Relaxed structures: Bi2Se2Te

One point defect at a time was put into Bi2Se2Te: Se vacancy; Bi-on-Se antisite; Li interstitial. The perfect cell has 35 atoms. Its lattice was held, and the atoms relaxed.

Bi2Se2Te (R-3m), relaxed in PBE+D3(BJ):
{"group": "R-3m", "cell": {"a": 4.233, "c": 28.919}, "sites": [["Bi", "6c", 0, 0, 0.406], ["Se", "6c", 0, 0, 0.2084], ["Te", "3a", 0, 0, 0]]}

A neutral Se vacancy in Bi2Se2Te (R-3m), 35-atom cell, relaxed in r2SCAN+D3(BJ):
{"group": "R3", "cell": {"a": 11.206, "c": 29.784}, "sites": [["Bi", "3a", 0, 0, 0.1197], ["Bi", "3a", 0, 0, 0.3097], ["Bi", "9b", 0.0452, 0.2252, 0.9769], ["Bi", "9b", 0.0471, 0.2374, 0.7857], ["Bi", "9b", 0.1415, 0.7106, 0.1181], ["Bi", "9b", 0.1432, 0.7147, 0.3095], ["Se", "3a", 0, 0, 0.5019], ["Se", "9b", 0.0486, 0.2393, 0.1685], ["Se", "9b", 0.0504, 0.2421, 0.594], ["Se", "9b", 0.1424, 0.7183, 0.9274], ["Se", "9b", 0.1476, 0.7158, 0.5028], ["Te", "3a", 0, 0, 0.7145], ["Te", "9b", 0.044, 0.2372, 0.3803], ["Te", "9b", 0.1423, 0.7134, 0.7141]]}

A neutral Se vacancy in Bi2Se2Te (R-3m), 35-atom cell, relaxed in PBE+D3(BJ):
{"group": "R3", "cell": {"a": 11.201, "c": 28.919}, "sites": [["Bi", "3a", 0, 0, 0.5494], ["Bi", "3a", 0, 0, 0.7359], ["Bi", "9b", 0.0427, 0.8075, 0.404], ["Bi", "9b", 0.0489, 0.8102, 0.2159], ["Bi", "9b", 0.1425, 0.429, 0.7366], ["Bi", "9b", 0.1547, 0.4433, 0.5492], ["Se", "3a", 0, 0, 0.3512], ["Se", "9b", 0.0484, 0.8147, 0.0171], ["Se", "9b", 0.0518, 0.8088, 0.6004], ["Se", "9b", 0.1416, 0.4244, 0.9336], ["Se", "9b", 0.1432, 0.4266, 0.3516], ["Te", "3a", 0, 0, 0.1427], ["Te", "9b", 0.0469, 0.8088, 0.8096], ["Te", "9b", 0.1388, 0.4298, 0.1441]]}

A neutral Bi-on-Se antisite in Bi2Se2Te (R-3m), 35-atom cell, spin-polarized, relaxed in r2SCAN+D3(BJ):
{"group": "R3", "cell": {"a": 11.206, "c": 29.784}, "sites": [["Bi", "3a", 0, 0, 0.1202], ["Bi", "3a", 0, 0, 0.3114], ["Bi", "3a", 0, 0, 0.9113], ["Bi", "9b", 0.0478, 0.2408, 0.9735], ["Bi", "9b", 0.052, 0.2426, 0.7852], ["Bi", "9b", 0.1405, 0.7111, 0.3117], ["Bi", "9b", 0.1448, 0.7151, 0.1185], ["Se", "3a", 0, 0, 0.5028], ["Se", "9b", 0.0439, 0.2361, 0.1699], ["Se", "9b", 0.0451, 0.234, 0.5935], ["Se", "9b", 0.1449, 0.7161, 0.5027], ["Se", "9b", 0.1452, 0.7127, 0.9268], ["Te", "3a", 0, 0, 0.7141], ["Te", "9b", 0.0516, 0.2386, 0.3835], ["Te", "9b", 0.1441, 0.7128, 0.7149]]}

A neutral Bi-on-Se antisite in Bi2Se2Te (R-3m), 35-atom cell, spin-polarized, relaxed in PBE+D3(BJ):
{"group": "R3", "cell": {"a": 11.201, "c": 28.919}, "sites": [["Bi", "3a", 0, 0, 0.5479], ["Bi", "3a", 0, 0, 0.7354], ["Bi", "3a", 0, 0, 0.9475], ["Bi", "9b", 0.0446, 0.8073, 0.2145], ["Bi", "9b", 0.0505, 0.8131, 0.4036], ["Bi", "9b", 0.1393, 0.4247, 0.5503], ["Bi", "9b", 0.1427, 0.4248, 0.7376], ["Se", "3a", 0, 0, 0.3503], ["Se", "9b", 0.0465, 0.8112, 0.6007], ["Se", "9b", 0.0494, 0.8105, 0.0181], ["Se", "9b", 0.1409, 0.4302, 0.3502], ["Se", "9b", 0.1433, 0.4317, 0.9342], ["Te", "3a", 0, 0, 0.1428], ["Te", "9b", 0.0458, 0.8108, 0.8089], ["Te", "9b", 0.1477, 0.4278, 0.1406]]}

A neutral Li interstitial in Bi2Se2Te (R-3m), 35-atom cell, relaxed in r2SCAN+D3(BJ):
{"group": "R-3", "cell": {"a": 11.206, "c": 29.784}, "sites": [["Bi", "6c", 0, 0, 0.3938], ["Bi", "18f", 0.0455, 0.2372, 0.2617], ["Bi", "18f", 0.0527, 0.2372, 0.0727], ["Li", "3b", 0, 0, 0.5], ["Se", "6c", 0, 0, 0.212], ["Se", "18f", 0.0458, 0.2305, 0.4521], ["Se", "18f", 0.0503, 0.2389, 0.8775], ["Te", "3a", 0, 0, 0], ["Te", "18f", 0.0482, 0.2437, 0.6683]]}

A neutral Li interstitial in Bi2Se2Te (R-3m), 35-atom cell, relaxed in PBE+D3(BJ):
{"group": "R-3", "cell": {"a": 11.201, "c": 28.919}, "sites": [["Bi", "6c", 0, 0, 0.1055], ["Bi", "18f", 0.0455, 0.8084, 0.7603], ["Bi", "18f", 0.0525, 0.8157, 0.5745], ["Li", "3a", 0, 0, 0], ["Se", "6c", 0, 0, 0.2916], ["Se", "18f", 0.0463, 0.8148, 0.9553], ["Se", "18f", 0.0503, 0.8109, 0.3737], ["Te", "3b", 0, 0, 0.5], ["Te", "18f", 0.0485, 0.8033, 0.1684]]}
